Relaxed structures: TiNbW2N4

One point defect at a time was put into TiNbW2N4: W vacancy (site 1 of 2); W vacancy (site 2 of 2). The perfect cell has 32 atoms. Its lattice was held, and the atoms relaxed.

TiNbW2N4 (Pmm2), relaxed in PBEsol (VASP):
{"group": "Pmm2", "cell": {"a": 2.821, "b": 2.876, "c": 9.928}, "sites": [["N", "1a", 0, 0, 0.089], ["N", "1a", 0, 0, 0.5804], ["N", "1b", 0, 0.5, 0.3385], ["N", "1b", 0, 0.5, 0.8276], ["Nb", "1d", 0.5, 0.5, 0.0022], ["Ti", "1c", 0.5, 0, 0.2533], ["W", "1c", 0.5, 0, 0.7459], ["W", "1d", 0.5, 0.5, 0.4966]]}

A neutral W vacancy (site 1 of 2) in TiNbW2N4 (Pmm2), 32-atom cell, relaxed in r2SCAN (VASP):
{"group": "Fmm2", "cell": {"a": 5.788, "b": 11.348, "c": 19.974}, "sites": [["N", "8c", 0, 0.123, 0.2969], ["N", "8c", 0, 0.1238, 0.038], ["N", "8c", 0, 0.1253, 0.5375], ["N", "8c", 0, 0.1345, 0.7897], ["N", "16e", 0.2492, 0.1242, 0.1691], ["N", "16e", 0.2498, 0.1299, 0.4161], ["Nb", "4a", 0, 0, 0.1267], ["Nb", "4a", 0, 0, 0.6253], ["Nb", "8c", 0, 0.2499, 0.1255], ["Ti", "8b", 0.25, 0.25, 0.2516], ["Ti", "8d", 0.2397, 0, 0.7564], ["W", "4a", 0, 0, 0.3763], ["W", "8b", 0.25, 0.25, 0.4968], ["W", "8c", 0, 0.2443, 0.8739], ["W", "8d", 0.2456, 0, 0.9958]]}

A neutral W vacancy (site 1 of 2) in TiNbW2N4 (Pmm2), 32-atom cell, relaxed in PBEsol (VASP):
{"group": "Fmm2", "cell": {"a": 5.752, "b": 11.282, "c": 19.855}, "sites": [["N", "8c", 0, 0.1234, 0.7036], ["N", "8c", 0, 0.1237, 0.9618], ["N", "8c", 0, 0.1252, 0.4622], ["N", "8c", 0, 0.1339, 0.2104], ["N", "16e", 0.2493, 0.1244, 0.8308], ["N", "16e", 0.25, 0.1292, 0.0841], ["Nb", "4a", 0, 0, 0.3748], ["Nb", "4a", 0, 0, 0.8734], ["Nb", "8c", 0, 0.2499, 0.8746], ["Ti", "8b", 0.25, 0.25, 0.2483], ["Ti", "8d", 0.24, 0, 0.2435], ["W", "4a", 0, 0, 0.6239], ["W", "8b", 0.25, 0.25, 0.003], ["W", "8c", 0, 0.2443, 0.1262], ["W", "8d", 0.2462, 0, 0.004]]}

A neutral W vacancy (site 2 of 2) in TiNbW2N4 (Pmm2), 32-atom cell, relaxed in r2SCAN (VASP):
{"group": "Fmm2", "cell": {"a": 5.788, "b": 11.348, "c": 19.974}, "sites": [["N", "8c", 0, 0.123, 0.4193], ["N", "8c", 0, 0.1234, 0.9178], ["N", "8c", 0, 0.1243, 0.1659], ["N", "8c", 0, 0.1312, 0.6647], ["N", "16e", 0.238, 0.1324, 0.2888], ["N", "16e", 0.2497, 0.1248, 0.0444], ["Nb", "8b", 0.25, 0.25, 0.3754], ["Nb", "8d", 0.2466, 0, 0.3738], ["Ti", "4a", 0, 0, 0.0016], ["Ti", "4a", 0, 0, 0.5016], ["Ti", "8c", 0, 0.2498, 0.0017], ["W", "4a", 0, 0, 0.2483], ["W", "8b", 0.25, 0.25, 0.1232], ["W", "8c", 0, 0.2427, 0.7499], ["W", "8d", 0.2471, 0, 0.6256]]}

A neutral W vacancy (site 2 of 2) in TiNbW2N4 (Pmm2), 32-atom cell, relaxed in PBEsol (VASP):
{"group": "Fmm2", "cell": {"a": 5.752, "b": 11.282, "c": 19.855}, "sites": [["N", "8c", 0, 0.123, 0.0806], ["N", "8c", 0, 0.1237, 0.5819], ["N", "8c", 0, 0.1242, 0.3341], ["N", "8c", 0, 0.1305, 0.8354], ["N", "16e", 0.2384, 0.132, 0.211], ["N", "16e", 0.2498, 0.1248, 0.4559], ["Nb", "8b", 0.25, 0.25, 0.1246], ["Nb", "8d", 0.248, 0, 0.1262], ["Ti", "4a", 0, 0, 0.4983], ["Ti", "4a", 0, 0, 0.9984], ["Ti", "8c", 0, 0.2498, 0.4982], ["W", "4a", 0, 0, 0.2513], ["W", "8b", 0.25, 0.25, 0.377], ["W", "8c", 0, 0.2428, 0.7501], ["W", "8d", 0.2471, 0, 0.8746]]}
